Crystal record: C4Ge3Si3 (Imm2)

This crystal was modelled from Sn4Ge3Si3 (Imm2; itself made from Si by substitution) by replacing Sn by C.

Structure relaxed by r2SCAN in our DFT code. Relaxed separately: PBEsol (our DFT code).

Computing times, on virtual CPUs of a shared AMD EPYC server
Method | k-points | One run
r2SCAN (our DFT code) | 10×10×10 | 3.4 min on 1 CPU
r2SCAN (VASP) | 10×10×10 | not given
PBEsol (our DFT code) | 10×10×10 | 2.1 min on 1 CPU
r2SCAN+rVV10 (our DFT code) | 10×10×10 | 2.6 min on 1 CPU
HSE06 (our DFT code) | 10×10×10 | 87 s on 16 CPUs
HISS (our DFT code) | 10×10×10 | 99 s on 16 CPUs
One run is the wall time to compute the 10-atom cell from scratch, at fixed geometry with those k-points, plus any analysis of its bands, orbitals and charges, which differs between methods.

An atom moved by 1.8 Å as the cell relaxed, so its bonds may not be those that it was built with. The cell's proportions changed by 44% as it relaxed. A machine-learned potential finds that this structure, once disturbed, distorts and gains at least 52 meV per atom. The formation energy's elemental references include diamond-cubic C. The density of states is a broadened average over interpolated bands, and can be 20% or more from the value at the Fermi level itself.

The crystal is orthorhombic (Imm2). Its primitive cell in POSCAR format:
C4Ge3Si3
1.0
0 -2.9636 0
-3.0933 0 0
1.5466 -1.4818 -15.3988
Si Ge C
3 3 4
Direct
0.0988 0.4012 0.8023
0.6612 0.3388 0.6776
0.4981 0.5019 0.0037
0.7777 0.7223 0.4446
0.3467 0.6533 0.3066
0.9242 0.0758 0.1516
0.0626 0.9374 0.8747
0.3848 0.1152 0.2305
0.9625 0.5375 0.075
0.5333 0.9667 0.9333

In r2SCAN it is unstable against its elements.

Property | r2SCAN | PBEsol
Formation energy (eV/atom) | 0.447 | 0.430
Volume per atom (Å³) | 14.12 | 13.64
Density of states at E_F (states/eV per atom) | 0.09 | 0.11

It has no band gap in r2SCAN. It has none in HSE06 or HISS either. The machine-learned potential MACE-MPA-0 has no result, as it relaxes the crystal to another structure.